Crystal record: BaYPd2Al4 (Amm2)

BaYPd2Al4 was built from BaCaPd2Al4 (Amm2) by replacing Ca by Y.

The geometry is from r2SCAN (500 eV cutoff) under symmetry constraints. Values from the hybrid HSE06 and PBEsol follow a separate relaxation.

Computing times, on virtual CPUs of a shared AMD EPYC server
Method | k-points | One run
r2SCAN | 5×9×9 | 82 s on 1 CPU
PBEsol | 5×9×9 | 64 s on 1 CPU
r2SCAN+SOC | 5×9×9 | 95 s on 2 CPUs
HSE06 | 4×7×7 | 87 s on 4 CPUs
One run is the wall time to compute the 8-atom cell from scratch, at fixed geometry with those k-points, plus any analysis of its bands, orbitals and charges, which differs between methods.

The resistivity is only the part that phonons cause in a perfect, ordered crystal, by the Boltzmann equation with harmonic phonons and no thermal expansion. In tests, half of 74 compounds measured 1.1 to 2 times r2SCAN's value, or 1.2 to 2.1 times PBEsol's, in part from their defects. A quarter measured more, carbides often several times as much, and a few about a third less than was computed. The mean over directions is the inverse of the mean conductivity, and is near a polycrystal's value. HSE06 tends to make a metal's bands too wide and its moments too large, so a GGA is often nearer to measurement.

The crystal is orthorhombic, Amm2 (No. 38), with a = 7.335 Å, b = 4.220 Å, c = 11.293 Å. Its sites are Al 4c (0.202, 0, 0.7219), 4c (0.317, 0, 0.3718); Y 2b (1/2, 0, 0.1011); Pd 2a (0, 0, 0.2700), 2b (1/2, 0, 0.8329); Ba 2a (0, 0, 0.0000).

Formation energy (eV/atom): r2SCAN gives −0.648, HSE06 gives −0.713, PBEsol gives −0.618
Volume per atom (Å³): r2SCAN gives 21.85, HSE06 gives 21.53, PBEsol gives 21.02
Resistivity from phonons at 300 K (mean over directions), in μΩ cm: r2SCAN gives 50.8, PBEsol gives 54.8
Bulk modulus (GPa): HSE06 gives 65, PBEsol gives 66

It has no band gap in r2SCAN. It has none in HSE06 either.

At 0 K, r2SCAN finds no imaginary vibration in a supercell of 144 atoms.